Relaxed structures: Al2InGa3Sb6

Biaxial strain was applied to Al2InGa3Sb6 in the (0001) plane. Positive strain is tensile. The atoms and the rest of the lattice relaxed, so that the only stress is the imposed one.

Al2InGa3Sb6 (P31m), -2.4% biaxial strain in the (0001) plane, relaxed in PBEsol (VASP):
{"group": "P31m", "cell": {"a": 7.383, "c": 7.288}, "sites": [["Al", "2b", "1/3", "2/3", 0.4942], ["Ga", "3c", 0, 0.6625, 0.9946], ["In", "1a", 0, 0, 0.4919], ["Sb", "1a", 0, 0, 0.107], ["Sb", "2b", "1/3", "2/3", 0.1267], ["Sb", "3c", 0, 0.6525, 0.6318]]}

Al2InGa3Sb6 (P31m), -1.2% biaxial strain in the (0001) plane, relaxed in PBEsol (VASP):
{"group": "P31m", "cell": {"a": 7.474, "c": 7.247}, "sites": [["Al", "2b", "1/3", "2/3", 0.5044], ["Ga", "3c", 0, 0.3372, 0.0041], ["In", "1a", 0, 0, 0.5062], ["Sb", "1a", 0, 0, 0.8939], ["Sb", "2b", "1/3", "2/3", 0.8746], ["Sb", "3c", 0, 0.3475, 0.3699]]}

Al2InGa3Sb6 (P31m), +1.2% biaxial strain in the (0001) plane, relaxed in PBEsol (VASP):
{"group": "P31m", "cell": {"a": 7.656, "c": 7.17}, "sites": [["Al", "2b", "1/3", "2/3", 0.4983], ["Ga", "3c", 0, 0.6631, 0.9982], ["In", "1a", 0, 0, 0.4973], ["Sb", "1a", 0, 0, 0.1042], ["Sb", "2b", "1/3", "2/3", 0.1232], ["Sb", "3c", 0, 0.6528, 0.627]]}

Al2InGa3Sb6 (P31m), +2.4% biaxial strain in the (0001) plane, relaxed in PBEsol (VASP):
{"group": "P31m", "cell": {"a": 7.746, "c": 7.128}, "sites": [["Al", "2b", "1/3", "2/3", 0.5], ["Ga", "3c", 0, 0.3368, 0.0005], ["In", "1a", 0, 0, 0.501], ["Sb", "1a", 0, 0, 0.8971], ["Sb", "2b", "1/3", "2/3", 0.878], ["Sb", "3c", 0, 0.3471, 0.3749]]}

Al2InGa3Sb6 (P31m), +2.4% biaxial strain in the (0001) plane, other dimensions held, relaxed in PBEsol (VASP):
{"group": "P31m", "cell": {"a": 7.746, "c": 7.208}, "sites": [["Al", "2b", "1/3", "2/3", 0.501], ["Ga", "3c", 0, 0.3369, 0.0016], ["In", "1a", 0, 0, 0.5022], ["Sb", "1a", 0, 0, 0.896], ["Sb", "2b", "1/3", "2/3", 0.877], ["Sb", "3c", 0, 0.3471, 0.3737]]}
